Relaxed structures: TiNi6Al

One point defect at a time was put into TiNi6Al: Ti-on-Al antisite; Ti vacancy. The perfect cell has 32 atoms. Its lattice was held, and the atoms relaxed.

TiNi6Al (P4/mmm), relaxed in PBE (VASP):
{"group": "P4/mmm", "cell": {"a": 3.599, "c": 7.113}, "sites": [["Al", "1a", 0, 0, 0], ["Ni", "1c", 0.5, 0.5, 0], ["Ni", "1d", 0.5, 0.5, 0.5], ["Ni", "4i", 0, 0.5, 0.2475], ["Ti", "1b", 0, 0, 0.5]]}

A neutral Ti-on-Al antisite in TiNi6Al (P4/mmm), 32-atom cell, relaxed in PBE (VASP):
{"group": "I4/mmm", "cell": {"a": 7.199, "c": 14.226}, "sites": [["Al", "2b", 0, 0, 0.5], ["Al", "4c", 0, 0.5, 0], ["Ni", "8f", 0.25, 0.25, 0.25], ["Ni", "8h", 0.2494, 0.2494, 0.5], ["Ni", "16n", 0, 0.2499, 0.3757], ["Ni", "16n", 0, 0.2506, 0.1241], ["Ti", "2a", 0, 0, 0], ["Ti", "4d", 0, 0.5, 0.25], ["Ti", "4e", 0, 0, 0.2492]]}

A neutral Ti vacancy in TiNi6Al (P4/mmm), 32-atom cell, spin-polarized, relaxed in PBE (VASP):
{"group": "I4/mmm", "cell": {"a": 7.199, "c": 14.226}, "sites": [["Al", "4d", 0, 0.5, 0.25], ["Al", "4e", 0, 0, 0.251], ["Ni", "8f", 0.25, 0.25, 0.25], ["Ni", "8h", 0.2445, 0.2445, 0], ["Ni", "16n", 0, 0.2462, 0.1249], ["Ni", "16n", 0, 0.2511, 0.3744], ["Ti", "2b", 0, 0, 0.5], ["Ti", "4c", 0, 0.5, 0]]}
